Relaxed structures: Ir

In pure Ir, one Ir atom in 27 was replaced by Na, Zr or Hf. All runs used one cell of 27 atoms, in which the atoms and the lattice relaxed.

Na substituting for Ir in Ir (Fm-3m), 1 in 27, relaxed in r2SCAN:
{"group": "Fm-3m", "cell": {"a": 11.543}, "sites": [["Ir", "24e", 0, 0, 0.3307], ["Ir", "32f", 0.1668, 0.1668, 0.3332], ["Ir", "48h", 0, 0.1672, 0.1672], ["Na", "4a", 0, 0, 0]]}

Na substituting for Ir in Ir (Fm-3m), 1 in 27, relaxed in PBEsol:
{"group": "Fm-3m", "cell": {"a": 11.5}, "sites": [["Ir", "24e", 0, 0, 0.3311], ["Ir", "32f", 0.1668, 0.1668, 0.3332], ["Ir", "48h", 0, 0.1673, 0.1673], ["Na", "4a", 0, 0, 0]]}

Na substituting for Ir in Ir (Fm-3m), 1 in 27, relaxed in HSE06:
{"group": "Fm-3m", "cell": {"a": 11.483}, "sites": [["Ir", "24e", 0, 0, 0.3295], ["Ir", "32f", 0.1666, 0.1666, 0.3334], ["Ir", "48h", 0, 0.1669, 0.1669], ["Na", "4a", 0, 0, 0]]}

Na substituting for Ir in Ir (Fm-3m), 1 in 27, relaxed in HSE03:
{"group": "Fm-3m", "cell": {"a": 11.492}, "sites": [["Ir", "24e", 0, 0, 0.3299], ["Ir", "32f", 0.1667, 0.1667, 0.3333], ["Ir", "48h", 0, 0.167, 0.167], ["Na", "4a", 0, 0, 0]]}

Zr substituting for Ir in Ir (Fm-3m), 1 in 27, relaxed in r2SCAN:
{"group": "Fm-3m", "cell": {"a": 11.584}, "sites": [["Ir", "24e", 0, 0, 0.3325], ["Ir", "32f", 0.167, 0.167, 0.333], ["Ir", "48h", 0, 0.1666, 0.1666], ["Zr", "4a", 0, 0, 0]]}

Zr substituting for Ir in Ir (Fm-3m), 1 in 27, relaxed in PBEsol:
{"group": "Fm-3m", "cell": {"a": 11.539}, "sites": [["Ir", "24e", 0, 0, 0.3326], ["Ir", "32f", 0.1669, 0.1669, 0.3331], ["Ir", "48h", 0, 0.1667, 0.1667], ["Zr", "4a", 0, 0, 0]]}

Zr substituting for Ir in Ir (Fm-3m), 1 in 27, relaxed in HSE06:
{"group": "Fm-3m", "cell": {"a": 11.525}, "sites": [["Ir", "24e", 0, 0, 0.3318], ["Ir", "32f", 0.167, 0.167, 0.333], ["Ir", "48h", 0, 0.1661, 0.1661], ["Zr", "4a", 0, 0, 0]]}

Zr substituting for Ir in Ir (Fm-3m), 1 in 27, relaxed in HSE03:
{"group": "Fm-3m", "cell": {"a": 11.534}, "sites": [["Ir", "24e", 0, 0, 0.332], ["Ir", "32f", 0.167, 0.167, 0.333], ["Ir", "48h", 0, 0.1662, 0.1662], ["Zr", "4a", 0, 0, 0]]}

Hf substituting for Ir in Ir (Fm-3m), 1 in 27, relaxed in r2SCAN:
{"group": "Fm-3m", "cell": {"a": 11.578}, "sites": [["Hf", "4a", 0, 0, 0], ["Ir", "24e", 0, 0, 0.3326], ["Ir", "32f", 0.167, 0.167, 0.333], ["Ir", "48h", 0, 0.1664, 0.1664]]}

Hf substituting for Ir in Ir (Fm-3m), 1 in 27, relaxed in PBEsol:
{"group": "Fm-3m", "cell": {"a": 11.534}, "sites": [["Hf", "4a", 0, 0, 0], ["Ir", "24e", 0, 0, 0.3327], ["Ir", "32f", 0.167, 0.167, 0.333], ["Ir", "48h", 0, 0.1666, 0.1666]]}

Hf substituting for Ir in Ir (Fm-3m), 1 in 27, relaxed in HSE06:
{"group": "Fm-3m", "cell": {"a": 11.522}, "sites": [["Hf", "4a", 0, 0, 0], ["Ir", "24e", 0, 0, 0.3318], ["Ir", "32f", 0.1671, 0.1671, 0.3329], ["Ir", "48h", 0, 0.166, 0.166]]}

Hf substituting for Ir in Ir (Fm-3m), 1 in 27, relaxed in HSE03:
{"group": "Fm-3m", "cell": {"a": 11.531}, "sites": [["Hf", "4a", 0, 0, 0], ["Ir", "24e", 0, 0, 0.332], ["Ir", "32f", 0.1671, 0.1671, 0.3329], ["Ir", "48h", 0, 0.1661, 0.1661]]}
